Relaxed structures: Pd2NiSb6

Films of Pd2NiSb6 were cut with (10-10) or (11-20) faces. Each has the bulk's composition, and bare surfaces. Indices refer to the conventional cell of the ordered crystal (P-31m). The in-plane lattice was held at the bulk's, and all atoms relaxed.

The (11-20) surface of Pd2NiSb6 (P-31m), 13.2 Å film, relaxed in r2SCAN:
36
Lattice="5.4224 0 0 0 11.5487 0 0 0 25.2209" pbc="T T F"
Sb 1.701 4.375 6.494
Sb 1.701 7.173 6.494
Sb 1.095 0 6.832
Pd 2.629 2.036 7.651
Pd 2.629 9.513 7.651
Ni 0.166 5.774 7.897
Sb 4.148 0 8.564
Sb 4.356 3.745 8.699
Sb 4.356 7.804 8.699
Sb 1.103 1.996 9.756
Sb 1.103 9.553 9.756
Sb 1.175 5.774 10.12
Ni 5.392 0 10.933
Pd 2.744 3.799 10.913
Pd 2.744 7.75 10.913
Sb 4.262 5.774 11.965
Sb 4.287 2.029 12.155
Sb 4.287 9.52 12.155
Sb 1.135 3.746 13.066
Sb 1.135 7.803 13.066
Sb 1.16 0 13.256
Pd 2.679 1.976 14.308
Ni 0.03 5.774 14.287
Pd 2.679 9.573 14.308
Sb 4.248 0 15.101
Sb 4.319 3.779 15.465
Sb 4.319 7.77 15.465
Sb 1.067 2.029 16.522
Sb 1.067 9.52 16.522
Sb 1.274 5.774 16.656
Ni 5.256 0 17.324
Pd 2.793 3.739 17.57
Pd 2.793 7.81 17.57
Sb 4.328 5.774 18.389
Sb 3.721 1.399 18.727
Sb 3.721 10.15 18.727

The (11-20) surface of Pd2NiSb6 (P-31m), 13.2 Å film, relaxed in PBEsol:
36
Lattice="5.3957 0 0 0 11.4376 0 0 0 25.2209" pbc="T T F"
Sb 1.725 4.313 6.577
Sb 1.725 7.125 6.577
Sb 1.092 0 6.907
Pd 2.621 2.016 7.7
Pd 2.621 9.422 7.7
Ni 0.155 5.719 7.911
Sb 4.114 0 8.638
Sb 4.338 3.713 8.731
Sb 4.338 7.724 8.731
Sb 1.108 1.958 9.8
Sb 1.108 9.48 9.8
Sb 1.187 5.719 10.117
Pd 2.739 3.754 10.917
Pd 2.739 7.684 10.917
Ni 5.357 0 10.969
Sb 4.232 5.719 11.961
Sb 4.251 1.994 12.164
Sb 4.251 9.443 12.164
Sb 1.145 3.725 13.057
Sb 1.145 7.713 13.057
Sb 1.164 0 13.26
Pd 2.657 1.965 14.304
Ni 0.038 5.719 14.252
Pd 2.657 9.473 14.304
Sb 4.208 0 15.104
Sb 4.287 3.761 15.421
Sb 4.287 7.677 15.421
Sb 1.058 2.006 16.49
Sb 1.058 9.432 16.49
Sb 1.282 5.719 16.583
Ni 5.241 0 17.31
Pd 2.774 3.703 17.521
Pd 2.774 7.734 17.521
Sb 4.304 5.719 18.314
Sb 3.67 1.406 18.644
Sb 3.67 10.031 18.644
